Monoclinic Y2MoWO8 from first principles

This crystal was built from YWO4 (C2) by replacing 50% of the W by Mo in an ordered pattern.

Method
The geometry is from r2SCAN (our DFT code, 500 eV cutoff) under symmetry constraints. Values from PBEsol (our DFT code) and the machine-learned potential MACE-MPA-0 follow a separate relaxation.

Computing times, on virtual CPUs of a shared AMD EPYC server
Method | k-points | One run
r2SCAN (our DFT code) | 7×7×8 | 3.1 min on 2 CPUs
PBEsol (our DFT code) | 7×7×8 | 3.6 min on 1 CPU
r2SCAN (our DFT code, second run) | 7×7×8 | 4.7 min on 6 CPUs
OFR2 (VASP) | 7×7×8 | not given
HSE03 (our DFT code) | 7×7×8 | 97 s on 16 CPUs
HSE06 (our DFT code) | 7×7×8 | 1.9 min on 16 CPUs
MACE-MPA-0 | n/a | under 1 s on 1 CPU
PBEsol+DMFT (w2dynamics) | 8×8×8 | not given
One run is the wall time to compute the 12-atom cell from scratch, at fixed geometry with those k-points, plus any analysis of its bands, orbitals and charges, which differs between methods. DMFT's k-points and times are for primitive cells, which can have fewer atoms, and one run covers its bands and all the iterations of its loop.

r2SCAN tends to overstate a metal's moments. r2SCAN often misses the gap of magnetic compounds like this one. Bulk Y2MoWO8 was computed with parallel spins. At its relaxed geometry under PBEsol, the lower of two antiparallel starts ends within 15 meV per magnetic atom, so the true order is left open. That test may not hold for r2SCAN, which finds much larger moments.

Structure
The crystal is monoclinic, C2 (No. 5), with a = 6.897 Å, b = 10.968 Å, c = 5.053 Å, β = 130.3°. Its sites are O 4c (0.355, 0.3408, 0.588), 4c (0.346, 0.9226, 0.106), 4c (0.260, 0.1678, 0.048), 4c (0.259, 0.1078, 0.531); Y 2a (0, 0.0026, 0), 2b (0, 0.2697, 1/2); Mo 2a (0, 0.5347, 0); W 2b (0, 0.7293, 1/2).

Properties
Method | Formation energy (eV/atom) | Spin moment per atom (μB) | Volume per atom (Å³) | Bulk modulus (GPa)
r2SCAN | −2.958 | 0.17 | 12.15 | n/a
PBEsol | −2.759 | 0.15 | 11.93 | n/a
MACE-MPA-0 | n/a | n/a | 12.81 | 138

It has no band gap in r2SCAN, and the states at the Fermi level are mainly W d and Mo d. Dynamical mean-field theory (PBEsol+DMFT in w2dynamics; U = 3.7 eV and J = 0.53 eV on Mo d; a static U of 8 eV on O p) describes the paramagnet at 600 K. Such results depend on U and J, and a gap is typically 0.6 eV off. The paramagnet is an insulator, whose states are 69% Mo d just below the gap and 14% just above. It has a gap of about 0.7 eV and unscreened d moments of up to 1.7 μB.

Stability
At 0 K, r2SCAN finds it unstable, with imaginary vibration at the zone centre (down to 89i cm⁻¹).